Relaxed structures: Ru4Ir

Films of Ru4Ir with (10-11) faces were cut to different thicknesses. Each has the bulk's composition, and bare surfaces. Indices refer to the conventional cell of the ordered crystal (R-3m). On the cubic axes of the simpler crystal in which Ru and Ir aren't told apart, (10-11) is of the type {733}. The in-plane lattice was held at the bulk's, and all atoms relaxed.

The (10-11) surface of Ru4Ir (R-3m), 4.6 Å film, relaxed in r2SCAN:
10
Lattice="2.6829 0 0 -1.3414 10.9993 0 0 0 17.16" pbc="T T F"
Ru 0 2.584 7.088
Ir 1.341 0.349 7.425
Ru 1.341 7.001 7.407
Ru 0 4.801 7.648
Ru 1.341 9.21 7.936
Ru 1.341 2.281 9.224
Ru 0 6.69 9.512
Ir 0 0.143 9.735
Ru 1.341 4.49 9.753
Ru 0 8.907 10.072

The (10-11) surface of Ru4Ir (R-3m), 4.6 Å film, relaxed in PBEsol:
10
Lattice="2.6718 0 0 -1.3359 10.9508 0 0 0 17.16" pbc="T T F"
Ru 0 2.341 6.819
Ru 1.336 6.695 7.159
Ir 1.336 0.205 7.448
Ru 0 4.621 7.827
Ru 1.336 8.996 8.188
Ru 1.336 2.444 8.972
Ru 0 6.819 9.333
Ir 0 0.285 9.712
Ru 1.336 4.745 10.001
Ru 0 9.1 10.341

The (10-11) surface of Ru4Ir (R-3m), 6.9 Å film, relaxed in r2SCAN:
15
Lattice="2.6829 0 0 -1.3414 10.9993 0 0 0 19.4686" pbc="T T F"
Ru 0 2.301 6.682
Ru 1.341 6.61 7.123
Ir 1.341 0.211 7.469
Ru 0 4.588 7.876
Ru 1.341 9.01 8.307
Ru 1.341 2.498 8.877
Ru 0 6.978 9.276
Ir 0 0.328 9.734
Ru 1.341 4.677 10.193
Ru 0 9.157 10.592
Ru 0 2.645 11.162
Ru 1.341 7.067 11.593
Ir 1.341 0.445 12
Ru 0 5.045 12.345
Ru 1.341 9.354 12.787

The (10-11) surface of Ru4Ir (R-3m), 6.9 Å film, relaxed in PBEsol:
15
Lattice="2.6718 0 0 -1.3359 10.9508 0 0 0 19.4686" pbc="T T F"
Ru 0 2.286 6.688
Ru 1.336 6.595 7.13
Ir 1.336 0.206 7.478
Ru 0 4.571 7.888
Ru 1.336 8.966 8.309
Ru 1.336 2.487 8.872
Ru 0 6.937 9.282
Ir 0 0.326 9.734
Ru 1.336 4.667 10.186
Ru 0 9.117 10.597
Ru 0 2.638 11.159
Ru 1.336 7.033 11.581
Ir 1.336 0.447 11.991
Ru 0 5.009 12.338
Ru 1.336 9.318 12.78

The (10-11) surface of Ru4Ir (R-3m), 9.2 Å film, relaxed in r2SCAN:
20
Lattice="2.6829 0 0 -1.3414 10.9993 0 0 0 21.7773" pbc="T T F"
Ru 0 2.268 6.641
Ru 1.341 6.683 7.087
Ir 1.341 0.196 7.453
Ru 0 4.61 7.909
Ru 1.341 9.002 8.316
Ru 1.341 2.496 8.789
Ru 0 6.901 9.252
Ir 0 0.321 9.762
Ru 1.341 4.739 10.155
Ru 0 9.146 10.58
Ru 0 2.673 11.197
Ru 1.341 7.08 11.623
Ir 1.341 0.499 12.016
Ru 0 4.918 12.525
Ru 1.341 9.323 12.988
Ru 1.341 2.817 13.461
Ru 0 7.209 13.868
Ir 0 0.623 14.325
Ru 1.341 5.136 14.69
Ru 0 9.551 15.136

The (10-11) surface of Ru4Ir (R-3m), 9.2 Å film, relaxed in PBEsol:
20
Lattice="2.6718 0 0 -1.3359 10.9508 0 0 0 21.7773" pbc="T T F"
Ru 0 2.267 6.659
Ru 1.336 6.657 7.105
Ir 1.336 0.197 7.465
Ru 0 4.587 7.912
Ru 1.336 8.962 8.32
Ru 1.336 2.484 8.809
Ru 0 6.872 9.267
Ir 0 0.319 9.764
Ru 1.336 4.721 10.161
Ru 0 9.109 10.589
Ru 0 2.658 11.188
Ru 1.336 7.046 11.616
Ir 1.336 0.497 12.014
Ru 0 4.895 12.51
Ru 1.336 9.283 12.968
Ru 1.336 2.805 13.457
Ru 0 7.18 13.865
Ir 0 0.619 14.312
Ru 1.336 5.11 14.672
Ru 0 9.5 15.118
